Crystal record: W2PtReS8 (P3m1)

W2PtReS8 was built from W2MoReS8 (P3m1; itself made from WS2 by substitution) by replacing Mo by Pt.

We optimised the atoms and lattice with plane-wave rVV10 in the DFT code, keeping the symmetry. We then ran r2SCAN+D3(BJ) on the result.

Computing times, on virtual CPUs of a shared Intel Xeon (Granite Rapids) server
Method | k-points | One run
rVV10 | 11×11×1 | 78 s on 2 CPUs
r2SCAN+D3(BJ) | 11×11×1 | 4.5 min on 1 CPU
One run is the wall time to compute the 12-atom cell from scratch, at fixed geometry with those k-points, plus any analysis of its bands, orbitals and charges, which differs between methods.

A machine-learned potential finds that this structure, once disturbed, distorts and gains at least 16 meV per atom. The formation energy's elemental references include the S8 molecule. The density of states is a broadened average over interpolated bands, and can be 20% or more from the value at the Fermi level itself. Bulk W2PtReS8 was computed with parallel spins. At its relaxed geometry under rVV10, the lower of two antiparallel starts ends within 15 meV per magnetic atom, so the true order is left open. The geometry comes from the rVV10 functional, which tends to make lattice constants too large, by up to about 3%.

Property | Method and value
Formation energy (eV/atom) | rVV10 gives −0.490
Spin moment per atom (μB) | rVV10 gives 0.03, r2SCAN+D3(BJ) gives 0.08
Volume per atom (Å³) | rVV10 gives 18.92
Density of states within 0.4 eV of E_F (states/eV per atom) | rVV10 gives 0.44, r2SCAN+D3(BJ) gives 0.36

It has no band gap in rVV10, and the states at the Fermi level are mainly S p and Re d.

data_W2PtReS8
_symmetry_space_group_name_H-M 'P3m1'
_symmetry_Int_Tables_number 156
_cell_length_a 3.275
_cell_length_b 3.275
_cell_length_c 24.451
_cell_angle_alpha 90
_cell_angle_beta 90
_cell_angle_gamma 120
loop_
_atom_site_label
_atom_site_fract_x
_atom_site_fract_y
_atom_site_fract_z
S1 0.3333 0.6667 0.3068
S2 0.6667 0.3333 0.0656
S3 0.3333 0.6667 0.4354
S4 0.6667 0.3333 0.1894
S5 0.3333 0.6667 0.8133
S6 0.6667 0.3333 0.5603
S7 0.3333 0.6667 0.9412
S8 0.6667 0.3333 0.6883
Pt1 0.6667 0.3333 0.3712
W1 0.3333 0.6667 0.6244
W2 0.6667 0.3333 0.8773
Re1 0.3333 0.6667 0.1267